Relaxed structures: NaNbO3

Hydrostatic pressure was applied to NaNbO3. The atoms and the lattice relaxed at each pressure.

NaNbO3 (Pm-3m), unstable to distortion according to a learned potential, relaxed in WC (Quantum ESPRESSO):
{"group": "Pm-3m", "cell": {"a": 3.952}, "sites": [["Na", "1b", 0.5, 0.5, 0.5], ["Nb", "1a", 0, 0, 0], ["O", "3d", 0, 0, 0.5]]}

NaNbO3 (Pm-3m), unstable to distortion according to a learned potential, relaxed in r2SCAN+D3(BJ) (our DFT code):
{"group": "Pm-3m", "cell": {"a": 3.939}, "sites": [["Na", "1b", 0.5, 0.5, 0.5], ["Nb", "1a", 0, 0, 0], ["O", "3d", 0, 0, 0.5]]}

NaNbO3 (Pm-3m), unstable to distortion according to a learned potential, relaxed in SCAN0 (VASP):
{"group": "Pm-3m", "cell": {"a": 3.913}, "sites": [["Na", "1b", 0.5, 0.5, 0.5], ["Nb", "1a", 0, 0, 0], ["O", "3d", 0, 0, 0.5]]}

NaNbO3 (Pm-3m), at 2 GPa, relaxed in HSE06 (our DFT code):
{"group": "Pm-3m", "cell": {"a": 3.92}, "sites": [["Na", "1b", 0.5, 0.5, 0.5], ["Nb", "1a", 0, 0, 0], ["O", "3d", 0, 0, 0.5]]}

NaNbO3 (Pm-3m), at 2 GPa, relaxed in PBEsol (VASP):
{"group": "Pm-3m", "cell": {"a": 3.929}, "sites": [["Na", "1b", 0.5, 0.5, 0.5], ["Nb", "1a", 0, 0, 0], ["O", "3d", 0, 0, 0.5]]}

NaNbO3 (Pm-3m), at 2 GPa, relaxed in r2SCAN (our DFT code):
{"group": "Pm-3m", "cell": {"a": 3.935}, "sites": [["Na", "1b", 0.5, 0.5, 0.5], ["Nb", "1a", 0, 0, 0], ["O", "3d", 0, 0, 0.5]]}

NaNbO3 (Pm-3m), at 2 GPa, relaxed in WC (Quantum ESPRESSO):
{"group": "Pm-3m", "cell": {"a": 3.939}, "sites": [["Na", "1b", 0.5, 0.5, 0.5], ["Nb", "1a", 0, 0, 0], ["O", "3d", 0, 0, 0.5]]}

NaNbO3 (Pm-3m), at 2 GPa, relaxed in r2SCAN+D3(BJ) (our DFT code):
{"group": "Pm-3m", "cell": {"a": 3.926}, "sites": [["Na", "1b", 0.5, 0.5, 0.5], ["Nb", "1a", 0, 0, 0], ["O", "3d", 0, 0, 0.5]]}

NaNbO3 (Pm-3m), at 2 GPa, relaxed in SCAN0 (VASP):
{"group": "Pm-3m", "cell": {"a": 3.902}, "sites": [["Na", "1b", 0.5, 0.5, 0.5], ["Nb", "1a", 0, 0, 0], ["O", "3d", 0, 0, 0.5]]}

NaNbO3 (Pm-3m), at 4 GPa, relaxed in HSE06 (our DFT code):
{"group": "Pm-3m", "cell": {"a": 3.908}, "sites": [["Na", "1b", 0.5, 0.5, 0.5], ["Nb", "1a", 0, 0, 0], ["O", "3d", 0, 0, 0.5]]}

NaNbO3 (Pm-3m), at 4 GPa, relaxed in PBEsol (VASP):
{"group": "Pm-3m", "cell": {"a": 3.916}, "sites": [["Na", "1b", 0.5, 0.5, 0.5], ["Nb", "1a", 0, 0, 0], ["O", "3d", 0, 0, 0.5]]}

NaNbO3 (Pm-3m), at 4 GPa, relaxed in r2SCAN (our DFT code):
{"group": "Pm-3m", "cell": {"a": 3.923}, "sites": [["Na", "1b", 0.5, 0.5, 0.5], ["Nb", "1a", 0, 0, 0], ["O", "3d", 0, 0, 0.5]]}

NaNbO3 (Pm-3m), at 4 GPa, relaxed in WC (Quantum ESPRESSO):
{"group": "Pm-3m", "cell": {"a": 3.926}, "sites": [["Na", "1b", 0.5, 0.5, 0.5], ["Nb", "1a", 0, 0, 0], ["O", "3d", 0, 0, 0.5]]}

NaNbO3 (Pm-3m), at 4 GPa, relaxed in r2SCAN+D3(BJ) (our DFT code):
{"group": "Pm-3m", "cell": {"a": 3.914}, "sites": [["Na", "1b", 0.5, 0.5, 0.5], ["Nb", "1a", 0, 0, 0], ["O", "3d", 0, 0, 0.5]]}

NaNbO3 (Pm-3m), at 4 GPa, relaxed in SCAN0 (VASP):
{"group": "Pm-3m", "cell": {"a": 3.89}, "sites": [["Na", "1b", 0.5, 0.5, 0.5], ["Nb", "1a", 0, 0, 0], ["O", "3d", 0, 0, 0.5]]}

NaNbO3 (Pm-3m), at 8 GPa, relaxed in HSE06 (our DFT code):
{"group": "Pm-3m", "cell": {"a": 3.886}, "sites": [["Na", "1b", 0.5, 0.5, 0.5], ["Nb", "1a", 0, 0, 0], ["O", "3d", 0, 0, 0.5]]}

NaNbO3 (Pm-3m), at 8 GPa, relaxed in PBEsol (VASP):
{"group": "Pm-3m", "cell": {"a": 3.893}, "sites": [["Na", "1b", 0.5, 0.5, 0.5], ["Nb", "1a", 0, 0, 0], ["O", "3d", 0, 0, 0.5]]}

NaNbO3 (Pm-3m), at 8 GPa, relaxed in r2SCAN (our DFT code):
{"group": "Pm-3m", "cell": {"a": 3.9}, "sites": [["Na", "1b", 0.5, 0.5, 0.5], ["Nb", "1a", 0, 0, 0], ["O", "3d", 0, 0, 0.5]]}

NaNbO3 (Pm-3m), at 8 GPa, relaxed in WC (Quantum ESPRESSO):
{"group": "Pm-3m", "cell": {"a": 3.902}, "sites": [["Na", "1b", 0.5, 0.5, 0.5], ["Nb", "1a", 0, 0, 0], ["O", "3d", 0, 0, 0.5]]}

NaNbO3 (Pm-3m), at 8 GPa, relaxed in r2SCAN+D3(BJ) (our DFT code):
{"group": "Pm-3m", "cell": {"a": 3.891}, "sites": [["Na", "1b", 0.5, 0.5, 0.5], ["Nb", "1a", 0, 0, 0], ["O", "3d", 0, 0, 0.5]]}

NaNbO3 (Pm-3m), at 8 GPa, relaxed in SCAN0 (VASP):
{"group": "Pm-3m", "cell": {"a": 3.868}, "sites": [["Na", "1b", 0.5, 0.5, 0.5], ["Nb", "1a", 0, 0, 0], ["O", "3d", 0, 0, 0.5]]}
